Relaxed structures: TaNi3

In TaNi3, every Ta atom was replaced by V or Nb. Each began in the structure of TaNi3, and the atoms and the lattice relaxed within its symmetry.

TaNi3 (I4/mmm), relaxed in LAK (VASP):
{"group": "I4/mmm", "cell": {"a": 3.656, "c": 7.544}, "sites": [["Ni", "2b", 0, 0, 0.5], ["Ni", "4d", 0, 0.5, 0.25], ["Ta", "2a", 0, 0, 0]]}

TaNi3 (I4/mmm), relaxed in OFR2 (VASP):
{"group": "I4/mmm", "cell": {"a": 3.592, "c": 7.398}, "sites": [["Ni", "2b", 0, 0, 0.5], ["Ni", "4d", 0, 0.5, 0.25], ["Ta", "2a", 0, 0, 0]]}

VNi3 (I4/mmm), relaxed in LAK (VASP):
{"group": "I4/mmm", "cell": {"a": 3.541, "c": 7.271}, "sites": [["Ni", "2b", 0, 0, 0.5], ["Ni", "4d", 0, 0.5, 0.25], ["V", "2a", 0, 0, 0]]}

VNi3 (I4/mmm), relaxed in OFR2 (VASP):
{"group": "I4/mmm", "cell": {"a": 3.483, "c": 7.109}, "sites": [["Ni", "2b", 0, 0, 0.5], ["Ni", "4d", 0, 0.5, 0.25], ["V", "2a", 0, 0, 0]]}

NbNi3 (I4/mmm), relaxed in LAK (VASP):
{"group": "I4/mmm", "cell": {"a": 3.677, "c": 7.563}, "sites": [["Nb", "2a", 0, 0, 0], ["Ni", "2b", 0, 0, 0.5], ["Ni", "4d", 0, 0.5, 0.25]]}

NbNi3 (I4/mmm), relaxed in OFR2 (VASP):
{"group": "I4/mmm", "cell": {"a": 3.594, "c": 7.392}, "sites": [["Nb", "2a", 0, 0, 0], ["Ni", "2b", 0, 0, 0.5], ["Ni", "4d", 0, 0.5, 0.25]]}

VNi3 (I4/mmm), held on the lattice of TaNi3, spin-polarized, relaxed in r2SCAN (our DFT code):
{"group": "I4/mmm", "cell": {"a": 3.599, "c": 7.416}, "sites": [["Ni", "2b", 0, 0, 0.5], ["Ni", "4d", 0, 0.5, 0.25], ["V", "2a", 0, 0, 0]]}

VNi3 (I4/mmm), held on the lattice of TaNi3, spin-polarized, relaxed in PBEsol (our DFT code):
{"group": "I4/mmm", "cell": {"a": 3.589, "c": 7.393}, "sites": [["Ni", "2b", 0, 0, 0.5], ["Ni", "4d", 0, 0.5, 0.25], ["V", "2a", 0, 0, 0]]}

VNi3 (I4/mmm), held on the lattice of TaNi3, spin-polarized, relaxed in LAK (VASP):
{"group": "I4/mmm", "cell": {"a": 3.656, "c": 7.544}, "sites": [["Ni", "2b", 0, 0, 0.5], ["Ni", "4d", 0, 0.5, 0.25], ["V", "2a", 0, 0, 0]]}

VNi3 (I4/mmm), held on the lattice of TaNi3, spin-polarized, relaxed in OFR2 (VASP):
{"group": "I4/mmm", "cell": {"a": 3.592, "c": 7.398}, "sites": [["Ni", "2b", 0, 0, 0.5], ["Ni", "4d", 0, 0.5, 0.25], ["V", "2a", 0, 0, 0]]}
